Crystal record: SrLaInO4 (I4mm)

The starting structure is that of SrLaAlO4 (I4mm), with Al replaced by In.

Method
PBEsol: plane-wave DFT (Quantum ESPRESSO), gave the structure
HSE06: hybrid DFT (VASP), at the PBEsol geometry
SevenNet-l3i5+D3(BJ): machine-learned potential, relaxed for itself

Computing times, on virtual CPUs of a shared server
Method | k-points | One run
PBEsol (Quantum ESPRESSO) | 6×6×6 | 2.1 min on 6 CPUs
HSE06 (VASP) | 3×3×3 | not given
SevenNet-l3i5+D3(BJ) | n/a | 1 s on 1 CPU
One run is the wall time to compute the 7-atom cell from scratch, at fixed geometry with those k-points, plus any analysis of its bands, orbitals and charges, which differs between methods.

A machine-learned potential finds that this structure, once disturbed, distorts and gains at least 69 meV per atom. The HSE06 k-mesh misses a band edge, which was reached by a step of 0.64 eV along the PBEsol bands.

Structure
The crystal is tetragonal (I4mm). Its primitive cell in fractional coordinates:
a, b, c = 4.109, 4.109, 6.896 Å; α, β, γ = 107.34°, 72.66°, 90°
O 0.8271 0.1729 0.3457
O 0.1811 0.8189 0.6379
O 0.9921 0.5079 0.0159
O 0.4921 0.0079 0.0159
Sr 0.6435 0.3565 0.713
In 0.005 0.995 0.99
La 0.3592 0.6408 0.2817

In has 6 O at 2.06 to 2.22 Å.

Stability
At 0 K, SevenNet-l3i5+D3(BJ) finds it unstable, with imaginary vibration at the zone centre (down to 99i cm⁻¹).

Properties
Property | Method and value
Band gap (eV) | PBEsol gives 2.90, HSE06 gives 4.44
Formation energy (eV/atom) | PBEsol gives −2.550, SevenNet-l3i5+D3(BJ) gives −2.597
Volume per atom (Å³) | PBEsol gives 15.09, SevenNet-l3i5+D3(BJ) gives 15.41

In PBEsol the gap is indirect; the valence edge is mainly O p and In d; the conduction edge is mainly La d and La f. mBJ in the program VASP has no result, as it failed a test of convergence.